Relaxed structures: TiSnS4

Biaxial strain was applied to TiSnS4 in the (0001) plane. Positive strain is tensile. The atoms and the rest of the lattice relaxed, so that the only stress is the imposed one.

TiSnS4 (P-3m1), +0.75% biaxial strain in the (0001) plane, relaxed in r2SCAN+D3(BJ) (VASP):
{"group": "P-3m1", "cell": {"a": 3.571, "c": 11.577}, "sites": [["S", "2d", "1/3", "2/3", 0.1289], ["S", "2d", "1/3", "2/3", 0.6155], ["Sn", "1a", 0, 0, 0], ["Ti", "1b", 0, 0, 0.5]]}

TiSnS4 (P-3m1), +0.75% biaxial strain in the (0001) plane, relaxed in rev-vdW-DF2 (Quantum ESPRESSO):
{"group": "P-3m1", "cell": {"a": 3.582, "c": 11.524}, "sites": [["S", "2d", "1/3", "2/3", 0.132], ["S", "2d", "1/3", "2/3", 0.6166], ["Sn", "1a", 0, 0, 0], ["Ti", "1b", 0, 0, 0.5]]}

TiSnS4 (P-3m1), +1.5% biaxial strain in the (0001) plane, relaxed in r2SCAN+D3(BJ) (VASP):
{"group": "P-3m1", "cell": {"a": 3.597, "c": 11.521}, "sites": [["S", "2d", "1/3", "2/3", 0.1287], ["S", "2d", "1/3", "2/3", 0.615], ["Sn", "1a", 0, 0, 0], ["Ti", "1b", 0, 0, 0.5]]}

TiSnS4 (P-3m1), +1.5% biaxial strain in the (0001) plane, relaxed in rev-vdW-DF2 (Quantum ESPRESSO):
{"group": "P-3m1", "cell": {"a": 3.609, "c": 11.462}, "sites": [["S", "2d", "1/3", "2/3", 0.1319], ["S", "2d", "1/3", "2/3", 0.6161], ["Sn", "1a", 0, 0, 0], ["Ti", "1b", 0, 0, 0.5]]}

TiSnS4 (P-3m1), +2.25% biaxial strain in the (0001) plane, relaxed in r2SCAN+D3(BJ) (VASP):
{"group": "P-3m1", "cell": {"a": 3.624, "c": 11.464}, "sites": [["S", "2d", "1/3", "2/3", 0.1285], ["S", "2d", "1/3", "2/3", 0.6146], ["Sn", "1a", 0, 0, 0], ["Ti", "1b", 0, 0, 0.5]]}

TiSnS4 (P-3m1), +2.25% biaxial strain in the (0001) plane, relaxed in rev-vdW-DF2 (Quantum ESPRESSO):
{"group": "P-3m1", "cell": {"a": 3.636, "c": 11.397}, "sites": [["S", "2d", "1/3", "2/3", 0.1319], ["S", "2d", "1/3", "2/3", 0.6157], ["Sn", "1a", 0, 0, 0], ["Ti", "1b", 0, 0, 0.5]]}

TiSnS4 (P-3m1), +2.25% biaxial strain in the (0001) plane, other dimensions held, relaxed in r2SCAN+D3(BJ) (VASP):
{"group": "P-3m1", "cell": {"a": 3.624, "c": 11.633}, "sites": [["S", "2d", "1/3", "2/3", 0.1269], ["S", "2d", "1/3", "2/3", 0.6131], ["Sn", "1a", 0, 0, 0], ["Ti", "1b", 0, 0, 0.5]]}

TiSnS4 (P-3m1), +2.25% biaxial strain in the (0001) plane, other dimensions held, relaxed in rev-vdW-DF2 (Quantum ESPRESSO):
{"group": "P-3m1", "cell": {"a": 3.636, "c": 11.583}, "sites": [["S", "2d", "1/3", "2/3", 0.1299], ["S", "2d", "1/3", "2/3", 0.6141], ["Sn", "1a", 0, 0, 0], ["Ti", "1b", 0, 0, 0.5]]}
